Relaxed structures: SbSBr

The amount of Pb in SbSBr was varied, by putting it in place of one Sb atom in cells of 24 and 12 atoms. In each cell the atoms and the lattice relaxed.

Pb substituting for Sb in SbSBr (Pnma), 12.5% Pb, spin-polarized, relaxed in PBE+D3(BJ) (VASP):
24
Lattice="0 0 7.87 -0.0516 8.264 0 -9.6787 0.0635 -3.935" pbc="T T T"
Br -7.996 4.322 -2.951
S -9.136 1.463 -1.094
Sb -6.189 3.114 -0.98
S -5.365 5.497 -0.977
Sb -8.465 7.368 -0.956
Br -3.207 8.082 -0.924
Br -6.511 0.156 0.984
Sb -1.22 1.002 0.984
S -4.408 2.772 0.984
Br -8.005 4.219 0.984
Sb -3.61 5.165 0.984
S -0.519 6.875 0.984
Sb -6.189 3.114 2.947
Br -1.715 4.047 2.949
S -5.365 5.497 2.945
Sb -8.465 7.368 2.923
Br -3.207 8.082 2.892
S -9.136 1.463 3.061
Br -6.393 0.079 4.919
Pb -1.489 1.297 4.919
S -4.399 2.801 4.919
Sb -3.598 5.195 4.919
S -0.463 6.905 4.919
Br -1.715 4.047 6.889

Pb substituting for Sb in SbSBr (Pnma), 25% Pb, relaxed in PBE+D3(BJ) (VASP):
12
Lattice="0 0 3.8874 -0.0222 -8.4307 0 9.7005 0.0237 0" pbc="T T T"
Br 3.362 -8.361 0.972
Pb 8.228 -7.106 0.972
S 5.262 -5.626 0.972
Br 1.664 -4.151 0.972
Sb 5.997 -3.202 0.972
S 9.401 -1.359 0.972
S 0.581 -6.897 2.916
Sb 3.422 -5.326 2.916
Br 7.973 -4.277 2.916
S 4.226 -2.916 2.916
Sb 1.288 -0.773 2.916
Br 6.667 -0.447 2.916
